Relaxed structures: Hf3ZrC4

In Hf3ZrC4, every Zr atom was replaced by Ti, V or Nb. Each began in the structure of Hf3ZrC4, and the atoms and the lattice relaxed within its symmetry.

Hf3ZrC4 (Pm-3m), relaxed in LDA (GPAW):
{"group": "Pm-3m", "cell": {"a": 4.592}, "sites": [["C", "1b", 0.5, 0.5, 0.5], ["C", "3d", 0, 0, 0.5], ["Hf", "3c", 0, 0.5, 0.5], ["Zr", "1a", 0, 0, 0]]}

Hf3ZrC4 (Pm-3m), relaxed in LAK (VASP):
{"group": "Pm-3m", "cell": {"a": 4.682}, "sites": [["C", "1b", 0.5, 0.5, 0.5], ["C", "3d", 0, 0, 0.5], ["Hf", "3c", 0, 0.5, 0.5], ["Zr", "1a", 0, 0, 0]]}

Hf3ZrC4 (Pm-3m), relaxed in MS-PBEl (VASP):
{"group": "Pm-3m", "cell": {"a": 4.651}, "sites": [["C", "1b", 0.5, 0.5, 0.5], ["C", "3d", 0, 0, 0.5], ["Hf", "3c", 0, 0.5, 0.5], ["Zr", "1a", 0, 0, 0]]}

Hf3ZrC4 (Pm-3m), relaxed in HSE06 (our DFT code):
{"group": "Pm-3m", "cell": {"a": 4.654}, "sites": [["C", "1b", 0.5, 0.5, 0.5], ["C", "3d", 0, 0, 0.5], ["Hf", "3c", 0, 0.5, 0.5], ["Zr", "1a", 0, 0, 0]]}

Hf3ZrC4 (Pm-3m), relaxed in HSE03 (our DFT code):
{"group": "Pm-3m", "cell": {"a": 4.655}, "sites": [["C", "1b", 0.5, 0.5, 0.5], ["C", "3d", 0, 0, 0.5], ["Hf", "3c", 0, 0.5, 0.5], ["Zr", "1a", 0, 0, 0]]}

Hf3TiC4 (Pm-3m), relaxed in LDA (GPAW):
{"group": "Pm-3m", "cell": {"a": 4.514}, "sites": [["C", "1b", 0.5, 0.5, 0.5], ["C", "3d", 0, 0, 0.5], ["Hf", "3c", 0, 0.5, 0.5], ["Ti", "1a", 0, 0, 0]]}

Hf3TiC4 (Pm-3m), relaxed in LAK (VASP):
{"group": "Pm-3m", "cell": {"a": 4.6}, "sites": [["C", "1b", 0.5, 0.5, 0.5], ["C", "3d", 0, 0, 0.5], ["Hf", "3c", 0, 0.5, 0.5], ["Ti", "1a", 0, 0, 0]]}

Hf3TiC4 (Pm-3m), relaxed in MS-PBEl (VASP):
{"group": "Pm-3m", "cell": {"a": 4.572}, "sites": [["C", "1b", 0.5, 0.5, 0.5], ["C", "3d", 0, 0, 0.5], ["Hf", "3c", 0, 0.5, 0.5], ["Ti", "1a", 0, 0, 0]]}

Hf3TiC4 (Pm-3m), relaxed in HSE06 (our DFT code):
{"group": "Pm-3m", "cell": {"a": 4.571}, "sites": [["C", "1b", 0.5, 0.5, 0.5], ["C", "3d", 0, 0, 0.5], ["Hf", "3c", 0, 0.5, 0.5], ["Ti", "1a", 0, 0, 0]]}

Hf3TiC4 (Pm-3m), relaxed in HSE03 (our DFT code):
{"group": "Pm-3m", "cell": {"a": 4.572}, "sites": [["C", "1b", 0.5, 0.5, 0.5], ["C", "3d", 0, 0, 0.5], ["Hf", "3c", 0, 0.5, 0.5], ["Ti", "1a", 0, 0, 0]]}

Hf3VC4 (Pm-3m), relaxed in LDA (GPAW):
{"group": "Pm-3m", "cell": {"a": 4.48}, "sites": [["C", "1b", 0.5, 0.5, 0.5], ["C", "3d", 0, 0, 0.5], ["Hf", "3c", 0, 0.5, 0.5], ["V", "1a", 0, 0, 0]]}

Hf3VC4 (Pm-3m), relaxed in MS-PBEl (VASP):
{"group": "Pm-3m", "cell": {"a": 4.533}, "sites": [["C", "1b", 0.5, 0.5, 0.5], ["C", "3d", 0, 0, 0.5], ["Hf", "3c", 0, 0.5, 0.5], ["V", "1a", 0, 0, 0]]}

Hf3NbC4 (Pm-3m), relaxed in r2SCAN (our DFT code):
{"group": "Pm-3m", "cell": {"a": 4.596}, "sites": [["C", "1b", 0.5, 0.5, 0.5], ["C", "3d", 0, 0, 0.5], ["Hf", "3c", 0, 0.5, 0.5], ["Nb", "1a", 0, 0, 0]]}

Hf3NbC4 (Pm-3m), relaxed in LAK (VASP):
{"group": "Pm-3m", "cell": {"a": 4.626}, "sites": [["C", "1b", 0.5, 0.5, 0.5], ["C", "3d", 0, 0, 0.5], ["Hf", "3c", 0, 0.5, 0.5], ["Nb", "1a", 0, 0, 0]]}

Hf3NbC4 (Pm-3m), relaxed in MS-PBEl (VASP):
{"group": "Pm-3m", "cell": {"a": 4.587}, "sites": [["C", "1b", 0.5, 0.5, 0.5], ["C", "3d", 0, 0, 0.5], ["Hf", "3c", 0, 0.5, 0.5], ["Nb", "1a", 0, 0, 0]]}

Hf3NbC4 (Pm-3m), relaxed in HSE06 (our DFT code):
{"group": "Pm-3m", "cell": {"a": 4.589}, "sites": [["C", "1b", 0.5, 0.5, 0.5], ["C", "3d", 0, 0, 0.5], ["Hf", "3c", 0, 0.5, 0.5], ["Nb", "1a", 0, 0, 0]]}

Hf3NbC4 (Pm-3m), relaxed in HSE03 (our DFT code):
{"group": "Pm-3m", "cell": {"a": 4.59}, "sites": [["C", "1b", 0.5, 0.5, 0.5], ["C", "3d", 0, 0, 0.5], ["Hf", "3c", 0, 0.5, 0.5], ["Nb", "1a", 0, 0, 0]]}

Hf3NbC4 (Pm-3m), held on the lattice of Hf3ZrC4, relaxed in r2SCAN (our DFT code):
{"group": "Pm-3m", "cell": {"a": 4.658}, "sites": [["C", "1b", 0.5, 0.5, 0.5], ["C", "3d", 0, 0, 0.5], ["Hf", "3c", 0, 0.5, 0.5], ["Nb", "1a", 0, 0, 0]]}

Hf3NbC4 (Pm-3m), held on the lattice of Hf3ZrC4, relaxed in PBEsol (our DFT code):
{"group": "Pm-3m", "cell": {"a": 4.622}, "sites": [["C", "1b", 0.5, 0.5, 0.5], ["C", "3d", 0, 0, 0.5], ["Hf", "3c", 0, 0.5, 0.5], ["Nb", "1a", 0, 0, 0]]}

Hf3NbC4 (Pm-3m), held on the lattice of Hf3ZrC4, relaxed in LDA (GPAW):
{"group": "Pm-3m", "cell": {"a": 4.592}, "sites": [["C", "1b", 0.5, 0.5, 0.5], ["C", "3d", 0, 0, 0.5], ["Hf", "3c", 0, 0.5, 0.5], ["Nb", "1a", 0, 0, 0]]}

Hf3NbC4 (Pm-3m), held on the lattice of Hf3ZrC4, relaxed in LAK (VASP):
{"group": "Pm-3m", "cell": {"a": 4.682}, "sites": [["C", "1b", 0.5, 0.5, 0.5], ["C", "3d", 0, 0, 0.5], ["Hf", "3c", 0, 0.5, 0.5], ["Nb", "1a", 0, 0, 0]]}

Hf3NbC4 (Pm-3m), held on the lattice of Hf3ZrC4, relaxed in MS-PBEl (VASP):
{"group": "Pm-3m", "cell": {"a": 4.651}, "sites": [["C", "1b", 0.5, 0.5, 0.5], ["C", "3d", 0, 0, 0.5], ["Hf", "3c", 0, 0.5, 0.5], ["Nb", "1a", 0, 0, 0]]}

Hf3NbC4 (Pm-3m), held on the lattice of Hf3ZrC4, relaxed in HSE06 (our DFT code):
{"group": "Pm-3m", "cell": {"a": 4.654}, "sites": [["C", "1b", 0.5, 0.5, 0.5], ["C", "3d", 0, 0, 0.5], ["Hf", "3c", 0, 0.5, 0.5], ["Nb", "1a", 0, 0, 0]]}

Hf3NbC4 (Pm-3m), held on the lattice of Hf3ZrC4, relaxed in HSE03 (our DFT code):
{"group": "Pm-3m", "cell": {"a": 4.655}, "sites": [["C", "1b", 0.5, 0.5, 0.5], ["C", "3d", 0, 0, 0.5], ["Hf", "3c", 0, 0.5, 0.5], ["Nb", "1a", 0, 0, 0]]}
